Relaxed structures: Au3Ag

In Au3Ag, one Au atom in 24 (site 1 of 2) was replaced by Li or In. All runs used one cell of 32 atoms, in which the atoms and the lattice relaxed.

Au3Ag (I4/mmm), relaxed in PBEsol:
{"group": "I4/mmm", "cell": {"a": 4.046, "c": 8.268}, "sites": [["Ag", "2a", 0, 0, 0], ["Au", "2b", 0, 0, 0.5], ["Au", "4d", 0, 0.5, 0.25]]}

Au3Ag (I4/mmm), relaxed in HISS:
{"group": "I4/mmm", "cell": {"a": 4.116, "c": 8.284}, "sites": [["Ag", "2a", 0, 0, 0], ["Au", "2b", 0, 0, 0.5], ["Au", "4d", 0, 0.5, 0.25]]}

Li substituting for Au (site 1 of 2) in Au3Ag (I4/mmm), 1 in 24, relaxed in r2SCAN:
{"group": "P4/mmm", "cell": {"a": 8.197, "c": 8.262}, "sites": [["Ag", "1a", 0, 0, 0], ["Ag", "1c", 0.5, 0.5, 0], ["Ag", "2f", 0, 0.5, 0], ["Ag", "4k", 0.2481, 0.2481, 0.5], ["Au", "1d", 0.5, 0.5, 0.5], ["Au", "2e", 0, 0.5, 0.5], ["Au", "4j", 0.2497, 0.2497, 0], ["Au", "8s", 0, 0.2465, 0.2535], ["Au", "8t", 0.2494, 0.5, 0.2501], ["Li", "1b", 0, 0, 0.5]]}

Li substituting for Au (site 1 of 2) in Au3Ag (I4/mmm), 1 in 24, relaxed in PBEsol:
{"group": "P4/mmm", "cell": {"a": 8.07, "c": 8.256}, "sites": [["Ag", "1a", 0, 0, 0], ["Ag", "1c", 0.5, 0.5, 0], ["Ag", "2f", 0, 0.5, 0], ["Ag", "4k", 0.2474, 0.2474, 0.5], ["Au", "1d", 0.5, 0.5, 0.5], ["Au", "2e", 0, 0.5, 0.5], ["Au", "4j", 0.2498, 0.2498, 0], ["Au", "8s", 0, 0.2472, 0.2527], ["Au", "8t", 0.2495, 0.5, 0.2504], ["Li", "1b", 0, 0, 0.5]]}

Li substituting for Au (site 1 of 2) in Au3Ag (I4/mmm), 1 in 24, relaxed in HISS:
{"group": "P4/mmm", "cell": {"a": 8.216, "c": 8.267}, "sites": [["Ag", "1a", 0, 0, 0], ["Ag", "1c", 0.5, 0.5, 0], ["Ag", "2f", 0, 0.5, 0], ["Ag", "4k", 0.248, 0.248, 0.5], ["Au", "1d", 0.5, 0.5, 0.5], ["Au", "2e", 0, 0.5, 0.5], ["Au", "4j", 0.2499, 0.2499, 0], ["Au", "8s", 0, 0.2474, 0.2522], ["Au", "8t", 0.2496, 0.5, 0.2503], ["Li", "1b", 0, 0, 0.5]]}

Li substituting for Au (site 1 of 2) in Au3Ag (I4/mmm), 1 in 24, relaxed in HSE06:
{"group": "P4/mmm", "cell": {"a": 8.221, "c": 8.273}, "sites": [["Ag", "1a", 0, 0, 0], ["Ag", "1c", 0.5, 0.5, 0], ["Ag", "2f", 0, 0.5, 0], ["Ag", "4k", 0.2479, 0.2479, 0.5], ["Au", "1d", 0.5, 0.5, 0.5], ["Au", "2e", 0, 0.5, 0.5], ["Au", "4j", 0.2499, 0.2499, 0], ["Au", "8s", 0, 0.2471, 0.2525], ["Au", "8t", 0.2496, 0.5, 0.2503], ["Li", "1b", 0, 0, 0.5]]}

In substituting for Au (site 1 of 2) in Au3Ag (I4/mmm), 1 in 24, relaxed in r2SCAN:
{"group": "P4/mmm", "cell": {"a": 8.261, "c": 8.242}, "sites": [["Ag", "1a", 0, 0, 0], ["Ag", "1c", 0.5, 0.5, 0], ["Ag", "2f", 0, 0.5, 0], ["Ag", "4k", 0.2534, 0.2534, 0.5], ["Au", "1d", 0.5, 0.5, 0.5], ["Au", "2e", 0, 0.5, 0.5], ["Au", "4j", 0.2494, 0.2494, 0], ["Au", "8s", 0, 0.2507, 0.2508], ["Au", "8t", 0.2502, 0.5, 0.2483], ["In", "1b", 0, 0, 0.5]]}

In substituting for Au (site 1 of 2) in Au3Ag (I4/mmm), 1 in 24, relaxed in PBEsol:
{"group": "P4/mmm", "cell": {"a": 8.16, "c": 8.18}, "sites": [["Ag", "1a", 0, 0, 0], ["Ag", "1c", 0.5, 0.5, 0], ["Ag", "2f", 0, 0.5, 0], ["Ag", "4k", 0.2527, 0.2527, 0.5], ["Au", "1d", 0.5, 0.5, 0.5], ["Au", "2e", 0, 0.5, 0.5], ["Au", "4j", 0.2497, 0.2497, 0], ["Au", "8s", 0, 0.2511, 0.25], ["Au", "8t", 0.2503, 0.5, 0.2487], ["In", "1b", 0, 0, 0.5]]}

In substituting for Au (site 1 of 2) in Au3Ag (I4/mmm), 1 in 24, relaxed in HISS:
{"group": "P4/mmm", "cell": {"a": 8.269, "c": 8.256}, "sites": [["Ag", "1a", 0, 0, 0], ["Ag", "1c", 0.5, 0.5, 0], ["Ag", "2f", 0, 0.5, 0], ["Ag", "4k", 0.2531, 0.2531, 0.5], ["Au", "1d", 0.5, 0.5, 0.5], ["Au", "2e", 0, 0.5, 0.5], ["Au", "4j", 0.2494, 0.2494, 0], ["Au", "8s", 0, 0.2507, 0.2508], ["Au", "8t", 0.2502, 0.5, 0.2485], ["In", "1b", 0, 0, 0.5]]}

In substituting for Au (site 1 of 2) in Au3Ag (I4/mmm), 1 in 24, relaxed in HSE06:
{"group": "P4/mmm", "cell": {"a": 8.277, "c": 8.264}, "sites": [["Ag", "1a", 0, 0, 0], ["Ag", "1c", 0.5, 0.5, 0], ["Ag", "2f", 0, 0.5, 0], ["Ag", "4k", 0.2532, 0.2532, 0.5], ["Au", "1d", 0.5, 0.5, 0.5], ["Au", "2e", 0, 0.5, 0.5], ["Au", "4j", 0.2495, 0.2495, 0], ["Au", "8s", 0, 0.2509, 0.2505], ["Au", "8t", 0.2502, 0.5, 0.2484], ["In", "1b", 0, 0, 0.5]]}
